Relaxed structures: ZrCr2N3

One point defect at a time was put into ZrCr2N3: N vacancy (next to 5 Cr and 1 Zr); Zr vacancy; C interstitial. The perfect cell has 24 atoms. Its lattice was held, and the atoms relaxed.

ZrCr2N3 (Fmmm), spin-polarized, relaxed in PBEsol:
{"group": "Fmmm", "cell": {"a": 4.325, "b": 4.334, "c": 12.592}, "sites": [["Cr", "8i", 0, 0, 0.3277], ["N", "4b", 0, 0, 0.5], ["N", "8i", 0, 0, 0.1738], ["Zr", "4a", 0, 0, 0]]}

A neutral N vacancy (next to 5 Cr and 1 Zr) in ZrCr2N3 (Fmmm), 24-atom cell, spin-polarized, relaxed in PBEsol:
23
Lattice="0.0064 6.1235 0 6.1235 0.0064 0 -1.5293 1.5293 -6.2962" pbc="T T T"
Zr 4.597 4.598 -6.263
Zr 1.534 1.531 -6.249
N 1.553 1.512 -4.108
N 4.574 1.514 -4.102
Cr 0.001 3.064 -4.133
Cr 3.068 3.067 -4.13
N 1.557 4.614 -4.102
N 4.578 4.617 -4.078
Cr 0.004 6.121 -4.13
Cr 3.071 6.124 -4.135
Cr 1.477 1.588 -2.167
Cr 4.649 1.588 -2.186
N 0.001 3.064 -2.194
N 3.065 3.066 -2.195
Cr 1.484 4.539 -2.186
Cr 4.648 4.546 -2.154
N 0.006 6.124 -2.195
Zr 0.004 0.004 -0.001
N 1.535 1.53 -0.035
N 4.592 1.534 -0.011
Zr 3.061 3.061 -0.001
N 1.538 4.596 -0.011
N 4.594 4.6 -0.004

A neutral Zr vacancy in ZrCr2N3 (Fmmm), 24-atom cell, spin-polarized, relaxed in PBEsol:
23
Lattice="0.0064 6.1235 0 6.1235 0.0064 0 -1.5293 1.5293 -6.2962" pbc="T T T"
N 3.054 3.075 -6.271
Cr -0.087 3.048 -4.199
Cr 3.047 3.083 -4.187
Cr 3.082 6.217 -4.199
Cr -0.131 6.261 -4.221
N 1.525 1.52 -4.091
N 1.557 4.573 -4.093
N 4.609 4.605 -4.091
N 4.588 1.542 -4.002
N 0.012 6.118 -2.295
N -0.01 3.056 -2.206
N 3.043 3.087 -2.203
N 3.074 6.14 -2.206
Cr 1.522 1.443 -2.097
Cr 4.734 1.396 -2.075
Cr 1.553 4.577 -2.109
Cr 4.686 4.608 -2.097
Zr 3.062 0.003 0
N 1.546 1.546 0
Zr 0.003 3.062 0
Zr 3.065 3.065 0.001
N 1.547 4.583 -0.025
N 4.584 4.584 0

A neutral C interstitial in ZrCr2N3 (Fmmm), 24-atom cell, spin-polarized, relaxed in PBEsol:
25
Lattice="0.0064 6.1235 0 6.1235 0.0064 0 -1.5293 1.5293 -6.2962" pbc="T T T"
Zr 1.576 1.605 -6.287
Zr 1.556 4.68 -6.27
N 4.707 1.618 -4.173
Cr -0.172 3.297 -4.224
N 4.356 4.707 -4.204
C 1.45 2.183 -4.092
Cr 3.241 3.029 -4.078
N 1.33 4.527 -4.138
Cr -0.107 5.833 -4.056
Cr 3.312 6.39 -4.05
N 1.465 6.962 -4.078
Cr 4.518 1.623 -2.253
N -0.127 3.179 -2.275
Cr 4.698 4.666 -2.311
Cr 1.975 1.66 -2.241
N 3.124 3.218 -2.2
Cr 1.452 4.696 -2.237
N -0.139 6.127 -2.219
N 3.092 6.142 -2.175
N 1.553 1.617 -0.188
Zr 0.032 0.076 -0.092
N 4.618 1.612 -0.079
Zr 0 3.132 -0.139
N 4.621 4.676 -0.069
N 1.544 4.655 -0.042
